Relaxed structures: Co3PdNi4

Hydrostatic pressure was applied to Co3PdNi4. The atoms and the lattice relaxed at each pressure.

Co3PdNi4 (C2/m), at 2.5 GPa, spin-polarized, relaxed in PBEsol (VASP):
{"group": "C2/m", "cell": {"a": 7.913, "b": 3.487, "c": 7.0, "beta": 116.05}, "sites": [["Co", "2a", 0, 0, 0], ["Co", "4i", 0.0022, 0.5, 0.2386], ["Ni", "4i", 0.2455, 0, 0.3642], ["Ni", "4i", 0.2468, 0.5, 0.1169], ["Pd", "2c", 0, 0, 0.5]]}

Co3PdNi4 (C2/m), at 5 GPa, spin-polarized, relaxed in PBEsol (VASP):
{"group": "C2/m", "cell": {"a": 7.885, "b": 3.475, "c": 6.976, "beta": 116.05}, "sites": [["Co", "2a", 0, 0, 0], ["Co", "4i", 0.0022, 0.5, 0.2387], ["Ni", "4i", 0.2456, 0, 0.3643], ["Ni", "4i", 0.2468, 0.5, 0.1169], ["Pd", "2c", 0, 0, 0.5]]}

Co3PdNi4 (C2/m), at 10 GPa, spin-polarized, relaxed in PBEsol (VASP):
{"group": "C2/m", "cell": {"a": 7.834, "b": 3.454, "c": 6.932, "beta": 116.07}, "sites": [["Co", "2a", 0, 0, 0], ["Co", "4i", 0.0022, 0.5, 0.2389], ["Ni", "4i", 0.2457, 0, 0.3645], ["Ni", "4i", 0.247, 0.5, 0.117], ["Pd", "2c", 0, 0, 0.5]]}
